Tetragonal PtRhCuAl3 from first principles

PtRhCuAl3 was built from Rh2CuAl3 (P4/mmm) by replacing 50% of the Rh by Pt in an ordered pattern.

The geometry is from r2SCAN (our DFT code, 500 eV cutoff) under symmetry constraints. Values from the hybrid HSE06 (our DFT code), the machine-learned potential PET-OMAD-S and the hybrid HSEsol (our DFT code) follow a separate relaxation.

Computing times, on virtual CPUs of a shared AMD EPYC server
Method | k-points | One run
r2SCAN (our DFT code) | 7×7×7 | 66 s on 1 CPU
r2SCAN (VASP) | 7×7×7 | not given
r2SCAN+SOC (our DFT code) | 7×7×7 | 96 s on 2 CPUs
HSE06 (our DFT code) | 7×7×7 | 71 s on 8 CPUs
HSEsol (our DFT code) | 7×7×7 | 70 s on 8 CPUs
PET-OMAD-S | n/a | under 1 s on 1 CPU
PBEsol+DMFT (w2dynamics) | 8×8×8 | not given
One run is the wall time to compute the 12-atom cell from scratch, at fixed geometry with those k-points, plus any analysis of its bands, orbitals and charges, which differs between methods. DMFT's k-points and times are for primitive cells, which can have fewer atoms, and one run covers its bands and all the iterations of its loop.

HSE06 tends to make a metal's bands too wide and its moments too large, so a GGA is often nearer to measurement. HSEsol tends to make a metal's bands too wide and its moments too large, so a GGA is often nearer to measurement. HSEsol is HSE06's screened hybrid on PBEsol in place of PBE. The density of states is a broadened average over interpolated bands, and can be 20% or more from the value at the Fermi level itself.

Method | Formation energy (eV/atom) | Volume per atom (Å³) | Density of states within 0.4 eV of E_F (states/eV per atom)
r2SCAN | −0.799 | 13.54 | 0.36
HSE06 | −0.889 | 13.60 | 0.30
PET-OMAD-S | −0.743 | 13.41 | n/a
HSEsol | n/a | 13.32 | 0.30

It has no band gap in r2SCAN. It has none in HSE06 or HSEsol either. Dynamical mean-field theory (PBEsol+DMFT in w2dynamics; U = 4.5 eV and J = 0.67 eV on Rh d) describes the paramagnet at 600 K. Such results depend on U and J. The paramagnet is a Fermi liquid. It has a mass enhancement of 1.1 and no large unscreened d moment.

At 0 K, r2SCAN finds no imaginary vibration at the zone centre, though PBEsol in our DFT code finds it unstable against strain.

The crystal is tetragonal (I4/mmm). Its primitive cell in POSCAR format:
PtRhCuAl3
1.0
-3.0193 3.0193 0
-3.0193 -3.0193 0
3.0193 0 8.9103
Al Cu Pt Rh
6 2 2 2
Direct
0.25 0.75 0.5
0.75 0.25 0.5
0.0816 0.5816 0.1631
0.5816 0.0816 0.1631
0.4184 0.9184 0.8369
0.9184 0.4184 0.8369
0 0 0
0.5 0.5 0
0.1674 0.1674 0.3347
0.8326 0.8326 0.6653
0.6623 0.6623 0.3246
0.3377 0.3377 0.6754